Relaxed structures: Cd2Hg3Se2Te3

Films of Cd2Hg3Se2Te3 with (100) faces were cut to different thicknesses. Each has the bulk's composition, and bare surfaces. Indices refer to the conventional cell of the ordered crystal (Imm2). On the tetragonal axes of the simpler crystal in which Se and Te aren't told apart, (100) is of the type {100}. The in-plane lattice was held at the bulk's, and all atoms relaxed.

The (100) surface of Cd2Hg3Se2Te3 (Imm2), 4.5 Å film, relaxed in PBEsol (Quantum ESPRESSO):
20
Lattice="4.5125 0 0 0 31.5795 0 0 0 15.2543" pbc="T T F"
Te 0 10.906 6.208
Te 0 17.166 6.211
Te 0 23.405 6.183
Se 0 4.452 6.326
Se 0 29.771 6.329
Cd 2.256 3.45 7.229
Cd 2.256 28.773 7.241
Hg 2.256 9.704 7.29
Hg 2.256 15.964 7.287
Hg 2.256 22.201 7.261
Hg 0 0.174 7.967
Hg 0 6.411 7.993
Cd 0 12.984 8.013
Cd 0 19.239 8.025
Hg 0 25.493 7.965
Se 2.256 13.981 8.926
Se 2.256 20.242 8.929
Te 2.256 1.377 9.043
Te 2.256 26.695 9.046
Te 2.256 7.616 9.071

The (100) surface of Cd2Hg3Se2Te3 (Imm2), 6.8 Å film, relaxed in PBEsol (Quantum ESPRESSO):
30
Lattice="4.5125 0 0 0 31.5795 0 0 0 17.5086" pbc="T T F"
Te 0 11.211 6.259
Te 0 17.38 6.271
Te 0 23.571 6.272
Se 0 4.68 6.392
Se 0 29.987 6.39
Cd 2.256 3.489 6.951
Hg 2.256 9.81 7.004
Hg 2.256 22.191 7.04
Cd 2.256 28.801 6.96
Hg 2.256 16.009 7.056
Te 2.256 1.367 8.754
Hg 0 5.89 8.754
Te 2.256 7.652 8.754
Cd 0 12.514 8.754
Se 2.256 14.013 8.754
Cd 0 18.71 8.754
Se 2.256 20.209 8.754
Hg 0 24.902 8.754
Te 2.256 26.67 8.754
Hg 0 31.193 8.754
Hg 2.256 9.81 10.505
Hg 2.256 16.009 10.453
Hg 2.256 22.191 10.468
Cd 2.256 28.801 10.549
Cd 2.256 3.489 10.558
Se 0 4.68 11.117
Se 0 29.987 11.118
Te 0 11.211 11.249
Te 0 17.38 11.238
Te 0 23.571 11.236

The (100) surface of Cd2Hg3Se2Te3 (Imm2), 9.0 Å film, relaxed in PBEsol (Quantum ESPRESSO):
40
Lattice="4.5125 0 0 0 31.5795 0 0 0 19.763" pbc="T T F"
Se 0 29.881 5.974
Se 0 4.85 6.161
Te 0 23.147 6.191
Te 0 11.38 6.464
Te 0 17.199 6.594
Cd 2.256 3.713 6.843
Cd 2.256 28.803 6.75
Hg 2.256 10.017 7.308
Hg 2.256 21.991 7.322
Hg 2.256 15.969 7.617
Hg 0 31.443 8.065
Hg 0 25.054 8.189
Hg 0 6.277 8.344
Te 2.256 1.487 8.488
Te 2.256 26.708 8.561
Cd 0 18.837 8.843
Cd 0 12.694 8.917
Te 2.256 7.824 8.982
Se 2.256 20.244 9.225
Se 2.256 14.069 9.39
Se 0 29.858 10.373
Se 0 4.454 10.538
Te 0 23.614 10.781
Cd 2.256 28.483 10.846
Cd 2.256 3.048 10.92
Te 0 10.918 11.202
Te 0 17.276 11.275
Hg 2.256 22.066 11.419
Hg 2.256 9.264 11.574
Hg 2.256 15.654 11.698
Hg 0 0.179 12.146
Hg 0 6.201 12.441
Hg 0 25.806 12.455
Cd 0 19.503 12.92
Cd 0 13.013 13.013
Te 2.256 1.409 13.169
Te 2.256 27.169 13.299
Te 2.256 7.358 13.572
Se 2.256 20.639 13.602
Se 2.256 14.091 13.789
